Relaxed structures: SmSF

Hydrostatic pressure was applied to SmSF. The atoms and the lattice relaxed at each pressure.

SmSF (P4/nmm), spin-polarized, relaxed in PBEsol (VASP):
{"group": "P4/nmm", "origin": 2, "cell": {"a": 3.853, "c": 6.832}, "sites": [["F", "2a", 0.25, 0.75, 0], ["S", "2c", 0.25, 0.25, 0.3571], ["Sm", "2c", 0.25, 0.25, 0.7736]]}

SmSF (P4/nmm), spin-polarized, relaxed in r2SCAN (VASP):
{"group": "P4/nmm", "origin": 2, "cell": {"a": 3.911, "c": 6.863}, "sites": [["F", "2a", 0.25, 0.75, 0], ["S", "2c", 0.25, 0.25, 0.3564], ["Sm", "2c", 0.25, 0.25, 0.7741]]}

SmSF (P4/nmm), at 4 GPa, spin-polarized, relaxed in PBEsol (VASP):
{"group": "P4/nmm", "origin": 2, "cell": {"a": 3.802, "c": 6.747}, "sites": [["F", "2a", 0.25, 0.75, 0], ["S", "2c", 0.25, 0.25, 0.3573], ["Sm", "2c", 0.25, 0.25, 0.7727]]}

SmSF (P4/nmm), at 4 GPa, spin-polarized, relaxed in r2SCAN (VASP):
{"group": "P4/nmm", "origin": 2, "cell": {"a": 3.859, "c": 6.779}, "sites": [["F", "2a", 0.25, 0.75, 0], ["S", "2c", 0.25, 0.25, 0.3567], ["Sm", "2c", 0.25, 0.25, 0.7733]]}

SmSF (P4/nmm), at 8 GPa, spin-polarized, relaxed in PBEsol (VASP):
{"group": "P4/nmm", "origin": 2, "cell": {"a": 3.76, "c": 6.675}, "sites": [["F", "2a", 0.25, 0.75, 0], ["S", "2c", 0.25, 0.25, 0.3575], ["Sm", "2c", 0.25, 0.25, 0.7719]]}

SmSF (P4/nmm), at 8 GPa, spin-polarized, relaxed in r2SCAN (VASP):
{"group": "P4/nmm", "origin": 2, "cell": {"a": 3.816, "c": 6.708}, "sites": [["F", "2a", 0.25, 0.75, 0], ["S", "2c", 0.25, 0.25, 0.3569], ["Sm", "2c", 0.25, 0.25, 0.7727]]}

SmSF (P4/nmm), at 12 GPa, spin-polarized, relaxed in PBEsol (VASP):
{"group": "P4/nmm", "origin": 2, "cell": {"a": 3.723, "c": 6.612}, "sites": [["F", "2a", 0.25, 0.75, 0], ["S", "2c", 0.25, 0.25, 0.3575], ["Sm", "2c", 0.25, 0.25, 0.7712]]}

SmSF (P4/nmm), at 12 GPa, spin-polarized, relaxed in r2SCAN (VASP):
{"group": "P4/nmm", "origin": 2, "cell": {"a": 3.778, "c": 6.647}, "sites": [["F", "2a", 0.25, 0.75, 0], ["S", "2c", 0.25, 0.25, 0.3571], ["Sm", "2c", 0.25, 0.25, 0.7723]]}

SmSF (P4/nmm), at 16 GPa, spin-polarized, relaxed in PBEsol (VASP):
{"group": "P4/nmm", "origin": 2, "cell": {"a": 3.69, "c": 6.556}, "sites": [["F", "2a", 0.25, 0.75, 0], ["S", "2c", 0.25, 0.25, 0.3575], ["Sm", "2c", 0.25, 0.25, 0.7705]]}

SmSF (P4/nmm), at 16 GPa, spin-polarized, relaxed in r2SCAN (VASP):
{"group": "P4/nmm", "origin": 2, "cell": {"a": 3.744, "c": 6.594}, "sites": [["F", "2a", 0.25, 0.75, 0], ["S", "2c", 0.25, 0.25, 0.3572], ["Sm", "2c", 0.25, 0.25, 0.7719]]}
